HgRuPBi (R3m)

This crystal was derived from CdRuPAs (R3m; itself made from InP by substitution) by replacing As by Bi, then replacing Cd by Hg.

Method
The geometry is from PBE (420 eV cutoff) under symmetry constraints. Values from the machine-learned potential SevenNet-0 follow a separate relaxation.

Computing times, on virtual CPUs of a shared Intel Xeon (Granite Rapids) server
Method | k-points | One run
PBE | 13×13×13 | 3.8 min on 1 CPU
r2SCAN | 13×13×13 | 1.9 min on 1 CPU
SevenNet-0 | n/a | under 1 s on 1 CPU
One run is the wall time to compute the 4-atom cell from scratch, at fixed geometry with those k-points, plus any analysis of its bands, orbitals and charges, which differs between methods.

A machine-learned potential finds that this structure, once disturbed, distorts and gains at least 113 meV per atom. The density of states is a broadened average over interpolated bands, and can be 20% or more from the value at the Fermi level itself. The formation energy's elemental references include orthorhombic P. The Fermi velocity is from interpolated bands, which at times puts it 10 to 20% too low.

Structure
data_HgRuPBi
_symmetry_space_group_name_H-M 'R3m'
_symmetry_Int_Tables_number 160
_cell_length_a 3.615
_cell_length_b 3.615
_cell_length_c 23.633
_cell_angle_alpha 90
_cell_angle_beta 90
_cell_angle_gamma 120
loop_
_atom_site_label
_atom_site_fract_x
_atom_site_fract_y
_atom_site_fract_z
P1 0 0 0.8373
Bi1 0 0 0.4089
Ru1 0 0 0.5395
Hg1 0 0 0.9643

Stability
At 0 K, SevenNet-0 finds a vibration that is very soft or unstable. In PBE it is unstable against its elements.

Properties
Method | Formation energy (eV/atom) | Volume per atom (Å³) | Density of states at E_F (states/eV per atom) | Mean Fermi velocity (10⁵ m/s)
PBE | 0.083 | 22.28 | 0.60 | 4.8
SevenNet-0 | −0.033 | 22.73 | n/a | n/a

It has no band gap in PBE.